Relaxed structures: Na4TeO5

Biaxial strain was applied to Na4TeO5 in the (001) plane. Positive strain is tensile. The atoms and the rest of the lattice relaxed, so that the only stress is the imposed one.

Na4TeO5 (P-1), relaxed in PBEsol (VASP):
{"group": "P-1", "cell": {"a": 5.706, "b": 5.739, "c": 8.534, "alpha": 108.85, "beta": 101.48, "gamma": 102.55}, "sites": [["Na", "1b", 0, 0, 0.5], ["Na", "1d", 0.5, 0, 0], ["Na", "2i", 0.2118, 0.4166, 0.9004], ["Na", "2i", 0.2962, 0.6027, 0.599], ["Na", "2i", 0.4172, 0.7979, 0.3027], ["O", "2i", 0.0557, 0.5227, 0.3134], ["O", "2i", 0.1144, 0.8447, 0.0379], ["O", "2i", 0.1947, 0.984, 0.7602], ["O", "2i", 0.312, 0.1759, 0.4019], ["O", "2i", 0.3962, 0.3682, 0.154], ["Te", "2i", 0.1041, 0.1969, 0.2029]]}

Na4TeO5 (P-1), +1.2% biaxial strain in the (001) plane, relaxed in PBEsol (VASP):
{"group": "P-1", "cell": {"a": 5.774, "b": 5.807, "c": 8.507, "alpha": 108.8, "beta": 101.91, "gamma": 102.55}, "sites": [["Na", "1b", 0, 0, 0.5], ["Na", "1d", 0.5, 0, 0], ["Na", "2i", 0.2089, 0.4121, 0.8991], ["Na", "2i", 0.2966, 0.6051, 0.6005], ["Na", "2i", 0.4128, 0.7952, 0.3035], ["O", "2i", 0.0556, 0.5188, 0.3126], ["O", "2i", 0.1148, 0.8477, 0.0392], ["O", "2i", 0.1912, 0.9821, 0.7599], ["O", "2i", 0.3126, 0.1757, 0.4033], ["O", "2i", 0.3931, 0.3668, 0.1544], ["Te", "2i", 0.1044, 0.1967, 0.2032]]}

Na4TeO5 (P-1), +2.4% biaxial strain in the (001) plane, relaxed in PBEsol (VASP):
{"group": "P-1", "cell": {"a": 5.843, "b": 5.876, "c": 8.484, "alpha": 108.68, "beta": 102.44, "gamma": 102.55}, "sites": [["Na", "1b", 0, 0, 0.5], ["Na", "1d", 0.5, 0, 0], ["Na", "2i", 0.2055, 0.4072, 0.8979], ["Na", "2i", 0.2968, 0.6076, 0.6021], ["Na", "2i", 0.4081, 0.7918, 0.3046], ["O", "2i", 0.0554, 0.5143, 0.3116], ["O", "2i", 0.1152, 0.8508, 0.0407], ["O", "2i", 0.1876, 0.9805, 0.7598], ["O", "2i", 0.3131, 0.1752, 0.4047], ["O", "2i", 0.3899, 0.3653, 0.155], ["Te", "2i", 0.1047, 0.1962, 0.2035]]}

Na4TeO5 (P-1), +3.6% biaxial strain in the (001) plane, relaxed in PBEsol (VASP):
{"group": "P-1", "cell": {"a": 5.912, "b": 5.946, "c": 8.463, "alpha": 108.51, "beta": 103.03, "gamma": 102.55}, "sites": [["Na", "1b", 0, 0, 0.5], ["Na", "1d", 0.5, 0, 0], ["Na", "2i", 0.2017, 0.4015, 0.8965], ["Na", "2i", 0.2969, 0.6101, 0.6037], ["Na", "2i", 0.4032, 0.7882, 0.3057], ["O", "2i", 0.0551, 0.5099, 0.3104], ["O", "2i", 0.1156, 0.854, 0.0424], ["O", "2i", 0.1842, 0.9787, 0.7598], ["O", "2i", 0.3136, 0.1747, 0.4063], ["O", "2i", 0.3866, 0.3638, 0.1557], ["Te", "2i", 0.105, 0.1958, 0.2038]]}

Na4TeO5 (P-1), +3.6% biaxial strain in the (001) plane, other dimensions held, relaxed in PBEsol (VASP):
{"group": "P-1", "cell": {"a": 5.911, "b": 5.945, "c": 8.59, "alpha": 109.42, "beta": 101.81, "gamma": 102.55}, "sites": [["Na", "1b", 0, 0, 0.5], ["Na", "1d", 0.5, 0, 0], ["Na", "2i", 0.2011, 0.4029, 0.8978], ["Na", "2i", 0.2986, 0.6072, 0.6027], ["Na", "2i", 0.4003, 0.7894, 0.3022], ["O", "2i", 0.0538, 0.513, 0.311], ["O", "2i", 0.1137, 0.8523, 0.0387], ["O", "2i", 0.1851, 0.9784, 0.7595], ["O", "2i", 0.3089, 0.175, 0.4006], ["O", "2i", 0.3856, 0.364, 0.1547], ["Te", "2i", 0.1034, 0.196, 0.2029]]}
